Relaxed structures from a DFT study of Ba on Mg's site in MgAl2O4 (Fd-3m)

They can include metastable forms and reference structures, such as a clean host or a free molecule. Learned potentials proposed many of the starting structures, and made any amorphous part.

A periodic cell (24 Al, 12 Mg and 48 O atoms), relaxed in r2SCAN:
84
Lattice="-8.0847 -4.0424 4.0424 -4.0424 4.0424 8.0847 -4.0424 8.0847 -4.0424" pbc="T T T"
Al -2.021 4.042 -2.021
Al -4.042 6.064 -2.021
O -5.954 6.173 -1.911
O -9.996 3.933 -0.11
O -4.152 6.173 -0.11
O -5.954 7.975 -0.11
Al -2.021 2.021 0
Al -8.085 4.042 0
Al -6.064 6.064 0
O -3.933 1.911 0.11
O -6.173 4.152 0.11
O -7.975 5.954 0.11
Mg -7.074 1.011 1.011
Mg -11.117 5.053 1.011
Mg -7.074 9.095 1.011
O -3.933 0.11 1.911
O -10.216 1.911 1.911
O -2.131 1.911 1.911
O -7.975 4.152 1.911
O -6.173 5.954 1.911
Al -2.021 0 2.021
Al -4.042 2.021 2.021
Al -6.064 4.042 2.021
Al -8.085 6.064 2.021
O -8.194 -0.11 2.131
O -5.954 2.131 2.131
O -12.237 3.933 2.131
O -4.152 3.933 2.131
O -9.996 6.173 2.131
O -8.195 7.975 2.131
Mg -5.053 -1.011 3.032
Mg -9.095 3.032 3.032
Mg -5.053 7.074 3.032
O -8.194 -1.911 3.933
O -9.996 -0.11 3.933
O -4.152 2.131 3.933
O -5.954 3.933 3.933
O -8.195 6.173 3.933
O -9.996 7.975 3.933
Al -8.085 0 4.042
Al -6.064 2.021 4.042
Al -12.127 4.042 4.042
Al -4.042 4.042 4.042
Al -10.106 6.064 4.042
Al -8.085 8.085 4.042
O -6.173 0.11 4.152
O -7.975 1.911 4.152
O -10.216 4.152 4.152
O -12.017 5.954 4.152
O -6.173 8.195 4.152
O -7.975 9.996 4.152
Mg -11.117 1.011 5.053
Mg -7.074 5.053 5.053
Mg -11.116 9.095 5.053
O -7.975 0.11 5.954
O -6.173 1.911 5.954
O -12.017 4.152 5.954
O -3.933 4.152 5.954
O -10.216 5.954 5.954
O -7.975 8.194 5.954
Al -6.064 0 6.064
Al -8.085 2.021 6.064
Al -10.106 4.042 6.064
Al -12.127 6.064 6.064
O -9.996 2.131 6.173
O -8.194 3.933 6.173
O -14.039 6.173 6.173
O -5.954 6.173 6.173
O -12.237 7.975 6.173
Mg -9.095 -1.011 7.074
Mg -5.053 3.032 7.074
Mg -9.095 7.074 7.074
O -8.195 2.131 7.975
O -9.996 3.933 7.975
O -12.237 6.173 7.975
Al -10.106 2.021 8.085
Al -8.085 4.042 8.085
Al -14.148 6.064 8.085
O -10.216 0.11 8.195
O -12.017 1.911 8.195
O -6.173 4.152 8.195
O -10.216 1.911 9.996
Al -10.106 0 10.106
Al -12.127 2.021 10.106

A periodic cell (24 Al, 1 Ba, 11 Mg and 48 O atoms), relaxed in r2SCAN:
84
Lattice="-8.0847 -4.0424 4.0424 -4.0424 4.0424 8.0847 -4.0424 8.0847 -4.0424" pbc="T T T"
Al -4.091 6.01 -1.976
Al -6.141 8.041 -1.969
O -6.034 6.116 -1.867
O -4.349 7.798 -1.723
Al -2.086 2.071 -0.044
Al -8.017 3.989 -0.044
Al -6.09 6.041 0.025
O -4.197 6.11 -0.039
O -6.033 7.931 -0.042
O -3.953 1.912 0.109
O -6.165 4.126 0.127
O -8.002 5.922 0.137
Mg -7.029 1.011 0.989
Ba -11.119 5.041 1
Mg -7.091 9.11 1.001
O -3.961 0.109 1.91
O -2.132 1.904 1.904
O -10.236 1.952 1.887
O -7.983 4.146 1.911
O -6.17 5.931 1.937
Al -10.119 0.038 2.005
Al -4.046 2.024 2.024
Al -6.071 4.027 2.034
O -8.22 -0.033 2.063
O -5.952 2.124 2.141
O -4.159 3.918 2.144
Al -8.026 6.098 2.071
Al -10.061 8.15 2.062
O -8.139 8.042 2.166
O -9.819 6.354 2.306
Mg -5.054 -1.024 3.041
Mg -9.096 3.021 3.027
Mg -5.063 7.082 3.03
O -8.371 -1.725 3.752
O -10.06 -0.032 3.903
O -4.156 2.133 3.93
O -5.951 3.923 3.938
Al -8.124 0.068 3.999
Al -6.058 2.018 4.042
Al -4.047 4.039 4.041
O -8.134 6.207 3.991
O -9.956 8.042 3.985
Al -12.169 3.987 4.108
O -10.213 4.145 4.139
O -11.987 5.92 4.119
Al -10.053 6.096 4.099
Al -8.07 8.117 4.053
O -6.169 8.209 4.143
O -6.178 0.105 4.16
O -7.968 1.929 4.155
O -7.959 10.041 4.165
Mg -11.123 9.109 5.033
Mg -11.134 1.009 5.095
Mg -7.074 5.032 5.05
O -7.963 0.105 5.946
O -6.17 1.932 5.954
O -11.996 4.126 5.96
O -3.919 4.165 5.951
O -10.186 5.931 5.955
Al -12.098 6.04 6.031
Al -14.094 8.041 5.983
O -7.98 8.208 5.955
Al -8.082 2.017 6.065
Al -10.09 4.027 6.051
O -13.99 6.116 6.09
O -6.013 6.214 6.111
O -12.166 7.93 6.091
O -9.983 2.124 6.171
O -8.185 3.922 6.172
Mg -9.082 -1.024 7.07
Mg -5.05 3.046 7.074
Mg -9.093 7.082 7.062
O -13.847 7.798 7.775
O -12.163 6.111 7.924
O -8.192 2.133 7.967
O -9.981 3.919 7.964
Al -14.101 6.011 8.032
Al -10.098 2.024 8.077
Al -8.083 4.039 8.076
O -10.213 0.11 8.163
O -12.014 1.912 8.17
O -6.173 4.164 8.205
O -10.219 1.904 9.99
Al -12.168 2.071 10.037

A periodic cell (24 Al, 1 Ba, 11 Mg and 48 O atoms, charge +2), relaxed in r2SCAN:
84
Lattice="-8.0847 -4.0424 4.0424 -4.0424 4.0424 8.0847 -4.0424 8.0847 -4.0424" pbc="T T T"
Al -4.052 6.022 -2.036
Al -6.065 8.064 -2.036
O -5.985 6.126 -1.917
O -9.938 3.833 -0.196
O -4.167 6.099 -0.115
O -6.004 7.903 -0.093
Al -2.034 2.017 -0.042
Al -8.072 3.977 -0.039
Al -6.051 6.024 -0.05
O -3.924 1.898 0.098
O -6.195 4.138 0.1
O -8.023 5.945 0.152
Mg -7.049 0.985 0.983
Mg -7.085 9.083 0.965
Ba -10.803 5.387 1.324
O -3.912 0.101 1.885
O -10.226 1.887 1.869
O -2.087 1.898 1.899
O -8.013 4.205 1.906
O -6.069 5.933 1.893
Al -4.002 2.007 1.999
Al -6.007 4.014 1.979
Al -7.819 6.075 2.029
O -8.206 -0.103 2.062
O -5.947 2.133 2.079
O -4.126 3.9 2.112
O -8.273 7.914 2.089
O -12.31 3.822 2.181
Mg -5.023 -1.003 2.973
Mg -9.089 2.974 2.978
Mg -4.987 7.038 3.062
O -10.432 7.228 3.192
O -8.271 -1.86 3.82
O -10.033 -0.096 3.87
Al -8.153 0.037 3.946
Al -6.076 2.094 3.941
O -4.174 2.114 3.906
O -5.949 3.96 3.867
O -8.272 6.138 3.867
Al -4.019 4.023 4.023
Al -8 8.093 4.037
O -6.172 0.091 4.099
O -7.949 1.933 4.085
Al -12.196 3.943 4.077
O -10.222 4.089 4.113
O -6.173 8.146 4.101
O -9.861 8.225 4.121
O -7.958 9.966 4.119
O -12.065 5.814 4.192
Al -10.079 5.853 4.314
Mg -11.109 0.979 5.044
Mg -7.075 5.013 5.032
Mg -11.253 9.175 5.128
O -8.018 0.164 5.824
Al -6.039 0.292 5.873
O -6.173 2.036 5.887
O -3.92 4.133 5.92
O -7.969 8.155 5.917
Al -8.131 2.046 6.004
O -11.994 4.084 5.97
Al -14.152 8.033 6.038
Al -6.066 8.058 6.03
O -8.235 3.932 6.138
Al -10.136 3.954 6.141
O -10.217 5.893 6.051
Al -12.18 5.991 6.075
O -5.98 6.161 6.106
O -12.221 7.899 6.138
O -10.009 2.104 6.16
O -14.054 6.101 6.15
Mg -9.052 -1.005 7.078
Mg -5.011 3.076 7.095
Mg -9.071 7.08 7.096
O -8.188 2.117 7.914
O -9.978 3.882 7.996
O -12.226 6.118 7.963
Al -10.085 1.977 8.09
Al -8.07 4.034 8.058
Al -14.141 6.033 8.057
O -10.191 0.078 8.183
O -11.977 1.875 8.184
O -6.179 4.145 8.175
O -10.182 1.872 9.998
Al -12.132 2.003 10.065

A periodic cell (24 Al, 1 Ba, 11 Mg and 48 O atoms, charge +4, atomic moments summing to 1.8 μB), relaxed in r2SCAN:
84
Lattice="-8.0847 -4.0424 4.0424 -4.0424 4.0424 8.0847 -4.0424 8.0847 -4.0424" pbc="T T T"
Al -4.071 6.006 -2.039
O -5.981 6.131 -1.895
O -4.117 6.17 -0.114
O -5.947 7.964 -0.077
Al -2.078 2.031 0.003
Al -7.873 4.017 0.01
Al -5.993 6.077 -0.012
O -6.089 4.175 0.133
O -3.921 1.913 0.169
O -7.958 5.971 0.193
O -9.616 4.187 0.554
Mg -7.066 1.048 1.026
Mg -7.111 9.078 0.999
Ba -11.068 5.737 1.63
O -10.255 1.893 1.851
O -2.06 1.917 1.931
O -6.022 5.982 1.906
Al -2.059 -0.006 2.033
O -3.919 0.121 1.953
Al -5.961 4.039 2.046
O -7.851 4.203 1.993
O -8.226 -0.058 2.11
Al -4.014 2.019 2.061
O -5.935 2.15 2.143
Al -7.786 6.075 2.062
O -8.3 7.89 2.1
O -12.31 3.833 2.188
O -4.099 3.926 2.15
Mg -9.113 3.054 2.994
Mg -5.044 -0.979 3.054
Mg -4.968 7.091 3.064
O -8.3 -1.797 3.822
O -10.021 -0.072 3.92
O -5.928 3.986 3.92
O -8.295 6.137 3.87
O -10.075 7.894 3.856
Al -8.129 0.139 3.996
Al -6.068 2.108 4.018
O -4.159 2.148 3.954
Al -4.047 4.073 4.037
Al -8.128 8.04 4.043
Al -12.142 4.02 4.118
O -10.228 4.243 4.129
O -6.233 8.104 4.113
O -8.048 9.903 4.108
O -6.191 0.129 4.222
O -7.983 1.98 4.154
O -12.005 6.004 4.172
Al -10.094 6.092 4.369
Mg -11.101 1.03 5.087
Mg -7.085 5.033 5.05
Mg -11.177 9.09 5.066
O -3.961 4.185 5.914
O -8.014 8.153 5.921
O -7.958 0.162 5.968
O -6.19 2.097 5.957
O -12.007 4.191 5.973
Al -6.046 0.357 6.092
Al -8.132 2.115 6.07
O -10.258 5.997 6.117
Al -12.195 6.071 6.113
Al -6.094 8.061 6.059
O -10.01 2.174 6.188
Al -10.122 4.046 6.151
O -8.24 3.997 6.197
O -14.074 6.156 6.177
O -5.996 6.188 6.159
O -12.317 7.998 6.264
Mg -9.163 -0.917 7.118
Mg -5.024 3.139 7.124
Mg -9.022 7.076 7.152
O -14.697 7.917 7.845
O -8.198 2.155 7.981
O -10.001 3.949 8.025
Al -14.205 5.882 8.045
O -12.313 6.192 8.007
Al -10.099 2.067 8.119
Al -8.091 4.058 8.121
O -10.227 0.165 8.201
O -11.986 1.939 8.206
O -6.182 4.177 8.228
Al -10.155 0.011 10.003
O -10.223 1.911 10.058
Al -12.144 2.049 10.056

A periodic cell (24 Al, 1 Ba, 11 Mg and 48 O atoms, charge +1, atomic moments summing to 0.9 μB), relaxed in r2SCAN:
84
Lattice="-8.0847 -4.0424 4.0424 -4.0424 4.0424 8.0847 -4.0424 8.0847 -4.0424" pbc="T T T"
Al -2.035 4.064 -2.02
Al -4.078 6.022 -1.99
O -6.001 6.145 -1.883
O -4.176 6.145 -0.072
O -6.024 7.945 -0.052
Al -2.101 2.067 -0.011
Al -7.955 3.985 -0.048
Al -6.075 6.063 0.016
O -3.961 1.915 0.114
O -6.139 4.145 0.121
O -8.008 5.912 0.12
Ba -10.994 4.948 0.893
Mg -7.031 0.997 1.015
Mg -7.109 9.102 0.998
O -3.965 0.117 1.915
O -2.151 1.915 1.914
O -10.222 1.953 1.871
O -7.996 4.148 1.887
O -6.179 5.938 1.922
Al -4.058 2.032 2.029
Al -6.066 4.037 2.04
O -8.215 -0.065 2.099
Al -2.102 -0.014 2.066
O -5.963 2.138 2.145
O -4.166 3.932 2.144
Al -8.038 6.092 2.055
O -8.166 8.016 2.158
O -12.41 3.837 2.288
O -9.896 6.339 2.29
Mg -5.055 -1.007 3.037
Mg -9.093 3.026 3.038
Mg -5.052 7.061 3.024
O -8.367 -1.741 3.838
O -10.059 -0.036 3.909
O -4.167 2.142 3.936
O -5.959 3.937 3.942
Al -8.127 0.076 4.032
Al -6.067 2.028 4.048
Al -4.057 4.044 4.038
O -8.162 6.193 3.968
O -9.964 8.036 3.983
Al -12.163 4.015 4.104
O -10.221 4.156 4.134
O -11.999 5.935 4.137
Al -10.079 6.094 4.102
Al -8.083 8.103 4.053
O -6.169 8.168 4.149
O -6.187 0.105 4.165
O -7.973 1.934 4.159
O -7.942 10.041 4.153
Mg -11.118 9.126 5.034
Mg -11.137 1.021 5.089
Mg -7.08 5.039 5.059
O -7.975 8.209 5.949
O -7.973 0.124 5.957
O -6.177 1.935 5.958
O -11.999 4.126 5.96
O -3.905 4.157 5.972
O -10.189 5.936 5.958
Al -12.091 6.028 6.033
Al -6.048 0.073 6.103
Al -8.091 2.03 6.072
Al -10.092 4.03 6.057
O -13.988 6.107 6.094
O -5.992 6.195 6.147
O -12.162 7.929 6.102
O -9.991 2.134 6.173
O -8.192 3.931 6.181
Mg -9.081 -1.025 7.058
Mg -5.065 3.042 7.073
Mg -9.083 7.079 7.059
O -13.799 7.74 7.728
O -12.161 6.104 7.93
O -8.2 2.139 7.976
O -9.991 3.919 7.975
Al -14.094 5.941 8.029
O -10.216 0.11 8.149
Al -10.103 2.03 8.074
Al -8.091 4.045 8.084
O -12.014 1.909 8.188
O -6.172 4.169 8.213
Al -10.053 -0.05 9.969
O -10.219 1.885 10.014
Al -12.159 2.056 10.053

A periodic cell (24 Al, 1 Ba, 11 Mg and 48 O atoms, charge +3, atomic moments summing to 0.9 μB), relaxed in r2SCAN:
84
Lattice="-8.0847 -4.0424 4.0424 -4.0424 4.0424 8.0847 -4.0424 8.0847 -4.0424" pbc="T T T"
Al -4.079 6.035 -2.024
Al -6.073 8.082 -2.009
O -5.991 6.136 -1.886
O -4.132 6.161 -0.101
O -5.958 7.965 -0.07
Al -2.042 2.041 -0.001
Al -7.89 4.032 0.023
Al -6 6.08 -0.007
O -6.103 4.172 0.139
O -3.912 1.918 0.166
O -7.977 5.964 0.204
O -9.641 4.052 0.593
Mg -7.068 1.043 1.029
Mg -7.114 9.076 0.999
Ba -10.997 5.734 1.604
O -3.914 0.126 1.948
O -10.265 1.879 1.857
O -2.062 1.924 1.936
O -6.029 5.981 1.916
Al -5.968 4.037 2.049
O -7.853 4.204 2.001
O -8.234 -0.051 2.095
Al -4.002 2.023 2.058
O -5.932 2.148 2.138
Al -7.788 6.075 2.069
O -8.304 7.893 2.105
O -12.295 3.851 2.182
O -4.104 3.93 2.153
Mg -9.119 3.044 2.988
Mg -5.034 -0.971 3.052
Mg -4.968 7.095 3.066
O -8.272 -1.815 3.84
O -10.029 -0.065 3.919
O -5.931 3.98 3.922
O -8.3 6.139 3.876
O -10.081 7.898 3.861
Al -8.14 0.103 3.982
Al -6.069 2.1 4.013
O -4.157 2.15 3.956
Al -4.05 4.077 4.041
O -7.984 1.968 4.15
Al -12.151 4.008 4.088
O -10.224 4.239 4.136
Al -8.137 8.047 4.054
O -6.244 8.105 4.105
O -8.055 9.901 4.106
O -6.181 0.137 4.221
O -12 6.011 4.171
Al -10.1 6.092 4.37
Mg -11.109 1.027 5.078
Mg -7.081 5.038 5.053
Mg -11.176 9.1 5.073
O -3.959 4.191 5.901
O -8.027 8.158 5.922
O -7.949 0.161 5.973
O -6.186 2.103 5.959
O -12.009 4.192 5.968
Al -6.046 0.363 6.095
Al -8.134 2.109 6.063
Al -10.124 4.044 6.139
O -10.256 5.999 6.118
Al -12.197 6.07 6.111
Al -6.103 8.062 6.065
O -10.012 2.171 6.186
O -8.24 3.992 6.187
O -14.077 6.156 6.18
O -6.001 6.194 6.152
O -12.319 8.002 6.27
Mg -9.156 -0.92 7.112
Mg -5.008 3.153 7.13
Mg -9.022 7.083 7.159
O -14.693 7.916 7.795
O -8.197 2.157 7.976
O -9.997 3.956 8.016
O -12.31 6.181 8.002
Al -10.1 2.073 8.118
Al -8.075 4.065 8.117
Al -14.219 5.88 8.055
O -10.22 0.165 8.196
O -11.984 1.945 8.208
O -6.182 4.177 8.221
Al -10.154 0.029 10.001
O -10.211 1.925 10.046
Al -12.15 2.063 10.082

A periodic cell (24 Al, 1 Ba, 11 Mg and 48 O atoms, charge +4, atomic moments summing to 1.8 μB), relaxed in r2SCAN:
84
Lattice="-8.0847 -4.0424 4.0424 -4.0424 4.0424 8.0847 -4.0424 8.0847 -4.0424" pbc="T T T"
Al -4.095 5.941 -2.021
O -5.981 6.145 -1.882
O -9.857 4.477 -0.257
O -4.142 6.174 -0.095
O -5.94 7.986 -0.068
Al -2.014 2.027 0.016
Al -7.952 4.074 -0.021
Al -6.025 6.08 -0.006
O -6.139 4.175 0.146
O -3.893 1.916 0.17
O -7.935 6.016 0.156
O -10.751 3.594 0.258
Mg -7.096 1.058 1.014
Mg -7.104 9.125 1.019
Ba -10.9 5.678 1.62
O -3.926 0.139 1.947
O -10.283 1.872 1.908
O -2.059 1.91 1.949
O -8.056 4.246 1.89
O -6.045 5.961 1.918
Al -2.084 0.007 2.03
Al -5.987 4.038 2.032
Al -7.802 6.092 2.045
O -8.222 -0.064 2.11
Al -4.011 2.036 2.052
O -5.96 2.163 2.131
O -4.118 3.935 2.144
O -8.285 7.894 2.105
O -12.331 3.797 2.246
Mg -5.045 -0.953 3.04
Mg -9.118 3.025 3.036
Mg -4.982 7.067 3.083
O -10.065 7.864 3.843
O -8.229 -1.835 3.878
O -10.007 -0.082 3.932
O -5.957 3.991 3.906
O -8.297 6.122 3.866
Al -8.115 0.083 4.004
Al -6.071 2.104 4.015
O -4.164 2.163 3.95
Al -4.045 4.079 4.049
Al -8.13 8.012 4.06
O -6.233 8.097 4.13
O -8.11 9.845 4.144
O -6.165 0.132 4.229
O -7.972 1.957 4.163
Al -12.141 4.034 4.177
O -10.236 4.224 4.164
O -11.995 5.974 4.174
Al -10.092 6.086 4.397
Mg -11.123 9.117 5.011
Mg -11.09 1.013 5.082
Mg -7.074 5.049 5.068
O -7.918 0.139 5.975
O -6.171 2.116 5.959
O -12.026 4.203 6.017
O -3.874 4.186 5.954
O -8.015 8.11 5.95
Al -6.029 0.375 6.094
Al -8.116 2.118 6.063
O -10.255 5.979 6.142
Al -12.183 6.095 6.132
Al -6.083 8.02 6.085
O -10.008 2.178 6.176
O -8.233 4.002 6.192
Al -10.115 4.051 6.157
O -14.079 6.23 6.217
O -5.96 6.164 6.176
O -12.211 7.985 6.158
Mg -9.123 -0.935 7.108
Mg -4.978 3.144 7.133
Mg -9.045 7.064 7.191
O -8.189 2.166 7.96
O -9.999 3.963 8.021
O -12.358 6.264 8.036
Al -10.098 2.075 8.083
Al -8.077 4.069 8.111
Al -14.214 5.866 8.074
O -10.212 0.166 8.158
O -11.989 1.926 8.217
O -6.161 4.163 8.241
Al -10.072 0.053 9.953
O -10.182 1.965 9.982
Al -12.118 2.051 10.097

A periodic cell (24 Al, 1 Ba, 11 Mg and 48 O atoms, charge +3, atomic moments summing to 0.9 μB), relaxed in r2SCAN:
84
Lattice="-8.0847 -4.0424 4.0424 -4.0424 4.0424 8.0847 -4.0424 8.0847 -4.0424" pbc="T T T"
Al -2.053 3.998 -1.98
Al -4.063 6.034 -1.987
Al -6.064 8.076 -1.999
O -5.99 6.137 -1.874
O -4.147 6.152 -0.075
O -5.977 7.965 -0.051
Al -2.028 2.009 0.012
Al -7.991 4.026 0.048
Al -6.026 6.071 -0.004
O -6.172 4.171 0.144
O -3.904 1.913 0.157
O -8.052 5.949 0.218
O -9.846 3.733 0.42
Mg -7.042 1.01 1.033
Mg -7.1 9.117 1.023
Ba -10.871 5.651 1.604
O -3.91 0.119 1.939
O -2.07 1.91 1.937
O -6.059 5.967 1.912
O -10.243 1.812 1.973
Al -4.005 2.014 2.046
Al -6.005 4.025 2.025
O -7.956 4.205 1.98
O -8.214 -0.069 2.114
O -5.941 2.142 2.137
O -4.129 3.924 2.115
Al -7.8 6.087 2.072
O -8.285 7.913 2.126
O -12.283 3.86 2.208
Mg -5.044 -0.978 3.028
Mg -9.122 3.021 3.049
Mg -4.996 7.108 3.038
O -8.235 -1.836 3.835
O -4.15 2.161 3.941
O -5.956 3.986 3.889
O -8.3 6.15 3.876
O -10.057 7.918 3.878
O -9.983 -0.112 3.966
Al -8.094 0.093 4.004
Al -6.05 2.106 4.02
Al -4.059 4.091 3.981
Al -12.163 4.012 4.097
Al -8.111 8.074 4.08
O -6.221 8.11 4.142
O -6.153 0.139 4.227
O -7.957 1.955 4.17
O -10.224 4.254 4.153
O -11.989 6.022 4.179
O -7.988 9.935 4.168
Al -10.092 6.117 4.402
Mg -11.099 1.018 5.075
Mg -7.069 5.046 5.054
Mg -11.174 9.106 5.083
O -4.009 4.218 5.819
O -7.905 0.139 5.974
O -6.151 2.116 5.969
O -12.019 4.201 5.964
O -8.026 8.145 5.952
Al -6.024 0.383 6.109
Al -8.103 2.12 6.065
Al -10.118 4.053 6.13
O -10.256 6.003 6.131
Al -12.195 6.079 6.136
O -9.991 2.173 6.158
O -8.226 3.998 6.181
O -14.089 6.215 6.244
O -5.986 6.188 6.164
O -12.336 8.014 6.271
Mg -9.132 -0.936 7.09
Mg -4.935 3.168 7.15
Mg -9.05 7.09 7.189
O -14.882 8.256 7.647
O -8.186 2.151 7.959
O -9.983 3.953 7.993
O -12.252 6.142 8.016
O -10.223 0.162 8.149
Al -10.099 2.077 8.073
Al -8.065 4.06 8.109
Al -14.149 5.896 8.15
O -11.995 1.957 8.153
O -6.166 4.165 8.224
Al -10.158 0.053 9.953
O -10.219 1.965 9.96
Al -12.149 2.074 10.036

A periodic cell (52 Al, 1 Ba, 25 Mg and 104 O atoms, charge +3, atomic moments summing to 0.9 μB), relaxed in r2SCAN:
182
Lattice="12.1271 4.0424 0 4.0424 0 12.1271 0 -12.1271 4.0424" pbc="T T T"
O 2.282 -0.341 0.441
Mg 9.113 0.992 1.003
O 1.938 -2.217 1.945
O 9.985 -2.129 1.899
O 12.237 0.069 1.902
Al 2.019 -4.103 2.04
Al 8.092 -2.037 2.023
Al 6.15 -0.04 2.047
O 4.217 0.133 1.97
Al 12.125 1.975 2.029
O 3.93 -4.195 2.141
O 6.177 -1.915 2.129
O 8.006 -0.128 2.135
O 10.213 2.1 2.138
Mg 7.076 -5.066 3.03
Mg 11.093 -1.017 3.028
Mg 3.044 -1.046 3.052
O 6.169 -8.223 3.95
O 11.937 -5.85 3.853
O 2.128 -4.16 3.932
O 10.181 -4.105 3.92
O 7.968 -1.914 3.934
O 6.189 -0.109 3.93
Al 8.11 -8.077 4.038
Al 2.012 -6.025 4.02
O 3.913 -5.981 3.953
Al 10.087 -6.042 4.025
Al 4.05 -4.057 4.043
Al 12.065 -3.979 3.99
Al 6.071 -2.039 4.043
Al 10.108 1.996 4.048
O 12.022 2.099 3.958
O 10.013 -7.962 4.147
O 5.956 -3.949 4.149
O 4.162 -2.144 4.15
Al 8.105 -0.015 4.052
O 1.915 0.169 4.134
O 4.073 -10.259 4.249
O 1.913 -7.987 4.228
O 8.199 -6.168 4.163
O 12.234 -2.121 4.174
O 10.001 0.094 4.172
O 8.209 1.894 4.158
Mg 5.065 -7.078 5.043
Mg 5.054 0.981 5.039
Mg 9.064 -3.024 5.063
Mg 13.132 0.976 5.07
Ba 1.231 -10.512 5.615
O 6.093 -10.209 5.948
O 8.224 -7.958 5.947
O 4.162 -3.931 5.944
O 5.952 -2.138 5.944
O 10.043 -6.16 5.96
O 1.897 -6.022 5.967
O 12.278 -3.929 5.989
O 8.192 0.11 5.955
O 9.988 1.911 5.964
Al 4.341 -10.106 6.087
O 3.849 -8.28 6.137
Al 10.115 -8.103 6.057
Al 2.045 -7.755 6.094
Al 8.099 -6.059 6.068
Al 6.063 -4.048 6.058
Al 4.046 -2.033 6.053
Al 12.066 -1.966 6.077
O 3.896 -0.105 6.142
Al 10.087 0.013 6.083
Al 8.087 2.014 6.054
Al 14.117 3.986 6.103
O 11.989 -8.277 6.22
O 6.169 -5.967 6.172
O 7.97 -4.154 6.195
O 2.124 -1.926 6.166
O 10.19 -1.917 6.195
O 11.985 -0.097 6.197
Mg 7.087 -1.034 7.031
Mg 7.173 -9.068 7.097
Mg 3.06 -4.962 7.111
Mg 11.048 -4.99 7.14
O 3.843 -10.041 7.891
O 2.088 -8.282 7.895
O 10.206 -8.207 7.988
O 7.963 -5.964 7.979
O 6.146 -4.163 7.979
O 3.937 -1.908 7.957
O 12.002 -1.915 7.98
O 10.193 -0.109 8
Al 4.002 0.005 8.027
Al 4.048 -8.085 8.079
Al 12.087 -8.142 8.12
O 5.919 -8.016 8.143
O 4.114 -6.215 8.147
Al 6.055 -6.07 8.061
Al 8.051 -4.041 8.102
Al 10.078 -2.003 8.11
Al 12.111 0.011 8.104
O 5.945 0.113 8.105
Al 14.148 2.013 8.102
O 12.285 -6.155 8.179
O 9.952 -3.905 8.231
O 8.156 -2.112 8.233
O 14.025 0.123 8.207
O 12.235 1.916 8.206
Al 2.042 -10.091 8.413
Mg 9.082 -7.089 9.096
Mg 5.05 -3.018 9.106
Mg 13.105 -3.034 9.101
Mg 9.067 1.012 9.109
O 4.11 -8.018 9.944
Al 6.05 -0.018 9.899
O 4.093 0.122 9.901
O 12.228 -7.976 9.992
O 5.92 -6.213 9.954
O 8.159 -3.937 10.01
O 9.976 -2.12 10.016
O 12.239 0.116 10.001
O 14.056 1.915 10.005
Al 6.055 -8.101 10.077
O 14.017 -6.181 10.146
Al 4.017 -6.075 10.086
Al 10.077 -4.045 10.126
Al 8.086 -2.041 10.128
Al 14.146 0.002 10.105
Al 12.15 2.026 10.103
O 6.155 -9.995 10.173
O 7.954 -8.205 10.201
Al 12.068 -6.077 10.165
O 10.194 -5.965 10.21
O 3.936 -4.173 10.197
O 12.001 -4.174 10.209
O 14.247 -1.926 10.19
O 10.204 2.113 10.235
O 6.161 -1.875 10.278
O 7.909 -0.081 10.303
Mg 11.105 -9.11 11.128
Mg 7.073 -5.128 11.085
Mg 11.143 -1.022 11.104
Mg 15.195 3.034 11.135
Mg 3.037 -9.049 11.185
O 5.572 0.342 11.646
O 7.947 -10.007 12.009
O 6.152 -8.196 11.987
O 14.234 -8.213 12.013
O 3.915 -5.985 11.983
O 11.983 -5.97 12.034
O 10.203 -4.175 12.013
O 8.026 -1.96 12.029
O 14.261 -0.127 12.002
O 12.055 2.133 12.01
Al 6.047 -10.085 12.06
Al 8.077 -8.1 12.121
Al 10.084 -6.081 12.143
Al 4.027 -4.084 12.119
Al 12.105 -4.048 12.134
Al 14.128 -2.029 12.117
Al 10.197 2.021 12.104
O 4.156 -10.21 12.207
O 9.983 -7.993 12.24
O 8.183 -6.201 12.244
O 5.963 -4.032 12.237
O 14.004 -3.924 12.234
O 4.202 -2.169 12.237
Al 6.106 -2.219 12.151
O 12.224 -2.139 12.232
Al 8.238 -0.064 12.162
O 10.048 0.123 12.25
Mg 5.051 -7.063 13.108
Mg 13.122 -7.085 13.139
Mg 9.121 -3.088 13.174
O 5.935 -10.19 13.996
O 8.189 -7.997 14.041
O 12.213 -3.932 14.034
Al 3.996 -10.073 14.104
Al 10.103 -8.097 14.148
O 9.984 -6.194 14.053
Al 14.115 -4.026 14.136
O 3.913 -8.152 14.221
Al 8.085 -6.092 14.157
O 14.225 -5.926 14.225
O 12.005 -8.198 14.265
O 6.165 -5.996 14.275
Mg 7.08 -9.091 15.152
